Crystal record: AuAlTe2 (R-3m)

AuAlTe2 was derived from LiAlTe2 (R-3m; itself made from CdO by substitution) by replacing Li by Ag, then replacing Ag by Au.

How was it computed?
The geometry is from PBE (VASP, 500 eV cutoff) under symmetry constraints. Values from the machine-learned potential PET-OMAD-S follow a separate relaxation.

Computing times, on virtual CPUs of a shared server
Method | k-points | One run
PBE (VASP) | 10×10×10 | 75 s on 1 CPU
r2SCAN (VASP) | 10×10×10 | 2.7 min on 2 CPUs
PET-OMAD-S | n/a | under 1 s on 1 CPU
One run is the wall time to compute the 4-atom cell from scratch, at fixed geometry with those k-points, plus any analysis of its bands, orbitals and charges, which differs between methods.

A machine-learned potential finds that this structure, once disturbed, distorts and gains at least 99 meV per atom. The density of states is a broadened average over interpolated bands, and can be 20% or more from the value at the Fermi level itself. The Fermi velocity is from interpolated bands, which at times puts it 10 to 20% too low.

Where are the atoms?
Trigonal, R-3m (No. 166, hexagonal axes), with a = 4.115 Å, c = 20.113 Å
Au 3b (0, 0, 1/2)
Al 3a (0, 0, 0)
Te 6c (0, 0, 0.2533)

What is known of its stability?
At 0 K, PET-OMAD-S finds it unstable, with imaginary vibration in a supercell of 32 atoms (down to 40i cm⁻¹).

What does the calculation predict?
Property | Method and value
Formation energy (eV/atom) | PBE gives −0.157, PET-OMAD-S gives −0.139
Volume per atom (Å³) | PBE gives 24.58, PET-OMAD-S gives 23.52
Bulk modulus (GPa) | PET-OMAD-S gives 80
Density of states at E_F (states/eV per atom) | PBE gives 0.45
Mean Fermi velocity (10⁵ m/s) | PBE gives 7.1

It has no band gap in PBE, and the states at the Fermi level are mainly Te p and Au d.